Crystal record: Rb2V2Ga2O7 (Imm2)

The starting structure is that of Cs2Al2As2O7 (Imm2), with As replaced by V, Cs replaced by Rb, and Al replaced by Ga.

Method
VASP relaxed the atoms and the lattice in PBE+U, with PBE PAW potentials (O, V_pv, Ga_d, Rb_sv), a 520 eV cutoff, Gaussian smearing of 0.05 eV, U = 3.25 eV on V d and 3×3×3 k-points along the computed cell's own vectors. r2SCAN was run once at that geometry, with no U, from the same starting spins. The spins are collinear and spin–orbit coupling is left out, so no moment has an orbital part. An atom's moment is the part within a sphere round it, so the atoms' moments needn't add up to the cell's. In a test, such moments on V to Ni lay typically 0.2 to 0.4 μB from measured ordered moments. In a test, a search of spin orders like the one below ended with antiparallel spins for three in four known antiferromagnets, and with parallel ones for seven in eight ferromagnets.

Computing times, on virtual CPUs of a shared server
Method | k-points | Work | Runs | Total CPU time
PBE+U (VASP) | 3×3×3 | 1 cell of 26 atoms, relaxed | 14 | 9.6 h
r2SCAN (VASP) | 3×3×3 | 1 cell of 26 atoms, fixed geometry | 1 | 81 min
A total includes any relaxation, mostly from another method's geometry, and further runs for band edges, spin states, other properties or references, whose cells and meshes can differ.

A machine-learned potential finds that the relaxed structure, once disturbed, distorts and gains about 33 meV per atom or more. The atoms moved far, or the cell changed much in shape, as it relaxed. So its bonds may not be those of the starting structure. The PBE+U formation energy is against the pure elements, each relaxed by the same method but with no U on V. It includes the fitted corrections of Wang et al. (2021) that the Materials Project uses: −0.687 eV for each O and −1.700 eV for each V. In a test on known compounds, such values lay typically 0.05 eV per atom from measured enthalpies, and over 0.18 in one case of ten. It doesn't show whether the crystal is stable against other compounds.

Structure
The crystal is orthorhombic (Imm2). Its 26-atom cell in POSCAR format:
Rb2V2Ga2O7
1.0
2.9929 -4.4936 -5.2137
-2.9929 -4.4936 5.2137
-8.9787 4.4936 -5.2137
O V Ga Rb
14 4 4 4
Direct
0.7029 0.326 0.6233
0.0207 0.4897 0.5103
0.9667 0.3135 0.8844
0.7029 0.5795 0.8768
0.2973 0.1739 0.8768
0.2973 0.9204 0.6233
0.5709 0.9177 0.8844
0.7029 0.826 0.1233
0.0207 0.9897 0.0103
0.9667 0.8135 0.3844
0.7029 0.0795 0.3768
0.2973 0.6739 0.3768
0.2973 0.4204 0.1233
0.5709 0.4177 0.3844
0.8163 0.418 0.7995
0.3815 0.9831 0.7995
0.8163 0.918 0.2995
0.3815 0.4831 0.2995
0.1337 0.212 0.9739
0.7619 0.8402 0.9739
0.1337 0.712 0.4739
0.7619 0.3402 0.4739
0.3053 0.3473 0.6527
0.6732 0.9134 0.5866
0.3053 0.8473 0.1527
0.6732 0.4134 0.0866

Spin moments in μB, in the same order of atoms:
PBE+U: −0.02 0.00 −0.07 −0.02 0.02 0.02 0.07 0.02 0.00 0.07 0.02 −0.02 −0.02 −0.07 1.78 −1.78 −1.78 1.78 0.00 0.00 0.00 0.00 0.00 0.00 0.00 0.00
r2SCAN: −0.02 0.00 −0.08 −0.02 0.02 0.02 0.08 0.02 0.00 0.08 0.02 −0.02 −0.02 −0.08 1.68 −1.68 −1.68 1.68 0.00 0.00 0.00 0.00 0.00 0.00 0.00 0.00

Results
Property | Method and value
Net spin moment of the 26-atom cell | PBE+U gives 0.00 μB, r2SCAN gives 0.00 μB
Formation energy | PBE+U gives −2.088 eV/atom
Volume | PBE+U gives 21.57 Å³ per atom

In PBE+U the state given has antiparallel spins that cancel, and a gap at the computed k-points. Its spins started with sizes of 3 μB on V. The cell was doubled to hold this order. The crystal was first relaxed from a start with parallel spins, and two other patterns of signs were then tried at that geometry. The lower lay 24 meV per atom of V below the first state, so it was relaxed in its turn and is the one given. The first had parallel spins, with a net moment of 8.00 μB for this cell. An order that wasn't tried may lie lower. The relaxation kept the symmetry of the atoms and their starting spins. Any distortions of under 0.02 Å were then averaged out.